Magnetic moments of V3CrPt2Ni10 (Pmm2)

The starting structure is that of TiNb3Ni12 (Pmm2), with Nb replaced by V, Ti replaced by Cr, and the Ni on one of its sites replaced by Pt.

Method
VASP relaxed the atoms and the lattice in PBE, with PBE PAW potentials (V_pv, Cr_pv, Ni_pv, Pt), a 520 eV cutoff, Gaussian smearing of 0.1 eV and 7×3×6 k-points along the computed cell's own vectors. The spins are collinear and spin–orbit coupling is left out, so no moment has an orbital part. An atom's moment is the part within a sphere round it, so the atoms' moments needn't add up to the cell's. In a test, such moments on V to Ni lay typically 0.2 to 0.4 μB from measured ordered moments.

Computing times, on virtual CPUs of a shared server
Method | k-points | Work | Runs | Total CPU time
PBE (VASP) | 7×3×6 | 1 cell of 16 atoms, relaxed | 2 | 1.9 h
A total includes any relaxation, mostly from another method's geometry, and further runs for band edges, spin states, other properties or references, whose cells and meshes can differ.

The PBE formation energy is against the pure elements, each relaxed by the same method, and has no fitted corrections. In a test on known compounds, such values lay typically 0.05 eV per atom from measured enthalpies, and over 0.18 in one case of ten. It doesn't show whether the crystal is stable against other compounds.

Structure
The crystal is orthorhombic, Pmm2 (No. 25), with a = 4.149 Å, b = 10.196 Å, c = 4.470 Å. These and the sites are of the conventional cell, and the computed one has 16 atoms.

Element | Site | Position | Spin moment in PBE (μB)
V | 1d | 1/2, 1/2, 0.3528 | 0.06
V | 2g | 0, 0.2588, 0.6578 | −0.14
Cr | 1c | 1/2, 0, 0.3415 | 1.77
Ni | 2h | 1/2, 0.1251, 0.8175 | −0.06
Ni | 2h | 1/2, 0.3773, 0.8420 | 0.02
Ni | 2g | 0, 0.3821, 0.1681 | 0.04
Ni | 1a | 0, 0, 0.6614 | 0.03
Ni | 1b | 0, 1/2, 0.6716 | 0.00
Ni | 2h | 1/2, 0.2600, 0.3416 | 0.00
Pt | 2g | 0, 0.1328, 0.1595 | −0.01

Results
Net spin moment of the 16-atom cell: PBE gives 1.59 μB
Formation energy: PBE gives −0.234 eV/atom
Volume: PBE gives 11.82 Å³ per atom

In PBE the state given has parallel spins, and no gap or one of under 0.1 eV. Its spins started with sizes of 2.5 μB on V, 3 μB on Cr and 1.5 μB on Ni. The crystal was relaxed from a start with parallel spins. No other order was tried, so the true one is left open. The relaxation kept the symmetry of the atoms and their starting spins. Any distortions of under 0.02 Å were then averaged out.